Relaxed structures: MgGeP2

A uniaxial stress strained MgGeP2 along [100]. Positive strain is tensile. Indices refer to the conventional cell of the ordered crystal (P-4m2). The atoms and the rest of the lattice relaxed, so that the only stress is the imposed one.

MgGeP2 (P-4m2), relaxed in HSE06 (VASP):
{"group": "P-4m2", "cell": {"a": 3.842, "c": 5.926}, "sites": [["Ge", "1c", 0.5, 0.5, 0.5], ["Mg", "1a", 0, 0, 0], ["P", "2g", 0, 0.5, 0.2699]]}

MgGeP2 (P-4m2), relaxed in HSE03 (VASP):
{"group": "P-4m2", "cell": {"a": 3.848, "c": 5.927}, "sites": [["Ge", "1c", 0.5, 0.5, 0.5], ["Mg", "1a", 0, 0, 0], ["P", "2g", 0, 0.5, 0.2696]]}

MgGeP2 (P-4m2), -0.5% uniaxial strain along [100], relaxed in r2SCAN (VASP):
{"group": "Pmm2", "cell": {"a": 3.827, "b": 3.846, "c": 5.931}, "sites": [["Ge", "1d", 0.5, 0.5, 0.5002], ["Mg", "1a", 0, 0, 0.0004], ["P", "1b", 0, 0.5, 0.269], ["P", "1c", 0.5, 0, 0.7304]]}

MgGeP2 (P-4m2), -0.5% uniaxial strain along [100], relaxed in PBEsol (Quantum ESPRESSO):
{"group": "Pmm2", "cell": {"a": 3.819, "b": 3.839, "c": 5.937}, "sites": [["Ge", "1d", 0.5, 0.5, 0.5002], ["Mg", "1a", 0, 0, 0.0004], ["P", "1b", 0, 0.5, 0.2688], ["P", "1c", 0.5, 0, 0.7305]]}

MgGeP2 (P-4m2), -0.5% uniaxial strain along [100], relaxed in HSE06 (VASP):
{"group": "Pmm2", "cell": {"a": 3.822, "b": 3.842, "c": 5.938}, "sites": [["Ge", "1d", 0.5, 0.5, 0.5002], ["Mg", "1a", 0, 0, 0.0004], ["P", "1b", 0, 0.5, 0.2697], ["P", "1c", 0.5, 0, 0.7297]]}

MgGeP2 (P-4m2), -0.5% uniaxial strain along [100], relaxed in HSE03 (VASP):
{"group": "Pmm2", "cell": {"a": 3.828, "b": 3.847, "c": 5.939}, "sites": [["Ge", "1d", 0.5, 0.5, 0.5002], ["Mg", "1a", 0, 0, 0.0004], ["P", "1b", 0, 0.5, 0.2695], ["P", "1c", 0.5, 0, 0.7299]]}

MgGeP2 (P-4m2), -1% uniaxial strain along [100], relaxed in r2SCAN (VASP):
{"group": "Pmm2", "cell": {"a": 3.808, "b": 3.846, "c": 5.943}, "sites": [["Ge", "1d", 0.5, 0.5, 0.5004], ["Mg", "1a", 0, 0, 0.0008], ["P", "1b", 0, 0.5, 0.2688], ["P", "1c", 0.5, 0, 0.7299]]}

MgGeP2 (P-4m2), -1% uniaxial strain along [100], relaxed in PBEsol (Quantum ESPRESSO):
{"group": "Pmm2", "cell": {"a": 3.8, "b": 3.839, "c": 5.949}, "sites": [["Ge", "1d", 0.5, 0.5, 0.5004], ["Mg", "1a", 0, 0, 0.0009], ["P", "1b", 0, 0.5, 0.2686], ["P", "1c", 0.5, 0, 0.7301]]}

MgGeP2 (P-4m2), -1% uniaxial strain along [100], relaxed in HSE06 (VASP):
{"group": "Pmm2", "cell": {"a": 3.803, "b": 3.842, "c": 5.948}, "sites": [["Ge", "1d", 0.5, 0.5, 0.5004], ["Mg", "1a", 0, 0, 0.0009], ["P", "1b", 0, 0.5, 0.2695], ["P", "1c", 0.5, 0, 0.7292]]}

MgGeP2 (P-4m2), -1% uniaxial strain along [100], relaxed in HSE03 (VASP):
{"group": "Pmm2", "cell": {"a": 3.809, "b": 3.848, "c": 5.95}, "sites": [["Ge", "1d", 0.5, 0.5, 0.5004], ["Mg", "1a", 0, 0, 0.0009], ["P", "1b", 0, 0.5, 0.2693], ["P", "1c", 0.5, 0, 0.7294]]}

MgGeP2 (P-4m2), -1.5% uniaxial strain along [100], relaxed in r2SCAN (VASP):
{"group": "Pmm2", "cell": {"a": 3.788, "b": 3.846, "c": 5.955}, "sites": [["Ge", "1d", 0.5, 0.5, 0.5006], ["Mg", "1a", 0, 0, 0.0013], ["P", "1b", 0, 0.5, 0.2687], ["P", "1c", 0.5, 0, 0.7295]]}

MgGeP2 (P-4m2), -1.5% uniaxial strain along [100], relaxed in PBEsol (Quantum ESPRESSO):
{"group": "Pmm2", "cell": {"a": 3.781, "b": 3.839, "c": 5.962}, "sites": [["Ge", "1d", 0.5, 0.5, 0.5007], ["Mg", "1a", 0, 0, 0.0013], ["P", "1b", 0, 0.5, 0.2684], ["P", "1c", 0.5, 0, 0.7296]]}

MgGeP2 (P-4m2), -1.5% uniaxial strain along [100], relaxed in HSE06 (VASP):
{"group": "Pmm2", "cell": {"a": 3.784, "b": 3.842, "c": 5.96}, "sites": [["Ge", "1d", 0.5, 0.5, 0.5006], ["Mg", "1a", 0, 0, 0.0013], ["P", "1b", 0, 0.5, 0.2694], ["P", "1c", 0.5, 0, 0.7287]]}

MgGeP2 (P-4m2), -1.5% uniaxial strain along [100], relaxed in HSE03 (VASP):
{"group": "Pmm2", "cell": {"a": 3.79, "b": 3.848, "c": 5.961}, "sites": [["Ge", "1d", 0.5, 0.5, 0.5006], ["Mg", "1a", 0, 0, 0.0013], ["P", "1b", 0, 0.5, 0.2691], ["P", "1c", 0.5, 0, 0.729]]}

MgGeP2 (P-4m2), -1.5% uniaxial strain along [100], other dimensions held, relaxed in r2SCAN (VASP):
{"group": "Pmm2", "cell": {"a": 3.788, "b": 3.846, "c": 5.92}, "sites": [["Ge", "1d", 0.5, 0.5, 0.5006], ["Mg", "1a", 0, 0, 0.0013], ["P", "1b", 0, 0.5, 0.2682], ["P", "1c", 0.5, 0, 0.7298]]}

MgGeP2 (P-4m2), -1.5% uniaxial strain along [100], other dimensions held, relaxed in PBEsol (Quantum ESPRESSO):
{"group": "Pmm2", "cell": {"a": 3.781, "b": 3.839, "c": 5.924}, "sites": [["Ge", "1d", 0.5, 0.5, 0.5006], ["Mg", "1a", 0, 0, 0.0014], ["P", "1b", 0, 0.5, 0.268], ["P", "1c", 0.5, 0, 0.73]]}

MgGeP2 (P-4m2), -1.5% uniaxial strain along [100], other dimensions held, relaxed in HSE06 (VASP):
{"group": "Pmm2", "cell": {"a": 3.784, "b": 3.842, "c": 5.926}, "sites": [["Ge", "1d", 0.5, 0.5, 0.5006], ["Mg", "1a", 0, 0, 0.0013], ["P", "1b", 0, 0.5, 0.269], ["P", "1c", 0.5, 0, 0.7291]]}

MgGeP2 (P-4m2), -1.5% uniaxial strain along [100], other dimensions held, relaxed in HSE03 (VASP):
{"group": "Pmm2", "cell": {"a": 3.79, "b": 3.848, "c": 5.927}, "sites": [["Ge", "1d", 0.5, 0.5, 0.5006], ["Mg", "1a", 0, 0, 0.0013], ["P", "1b", 0, 0.5, 0.2687], ["P", "1c", 0.5, 0, 0.7293]]}
